Relaxed structures: NaZn2Al2

In NaZn2Al2, every Al atom was replaced by Mg, Ga or In. Each began in the structure of NaZn2Al2, and the atoms and the lattice relaxed within its symmetry.

NaZn2Ga2 (I4/mmm), relaxed in LDA (VASP):
{"group": "I4/mmm", "cell": {"a": 3.96, "c": 11.196}, "sites": [["Ga", "4e", 0, 0, 0.3907], ["Na", "2a", 0, 0, 0], ["Zn", "4d", 0, 0.5, 0.25]]}

NaZn2In2 (I4/mmm), held on the lattice of NaZn2Al2, relaxed in LDA (VASP):
{"group": "I4/mmm", "cell": {"a": 3.903, "c": 11.909}, "sites": [["In", "4e", 0, 0, 0.3908], ["Na", "2a", 0, 0, 0], ["Zn", "4d", 0, 0.5, 0.25]]}
